Relaxed structures: CsAlO2

In CsAlO2, every Cs atom was replaced by K or Rb. Each began in the structure of CsAlO2, and the atoms and the lattice relaxed within its symmetry.

RbAlO2 (Fd-3m), held on the lattice of CsAlO2, relaxed in PBEsol (VASP):
{"group": "Fd-3m", "origin": 2, "cell": {"a": 8.121}, "sites": [["Al", "8a", 0.125, 0.125, 0.125], ["O", "16c", 0, 0, 0], ["Rb", "8b", 0.125, 0.125, 0.625]]}
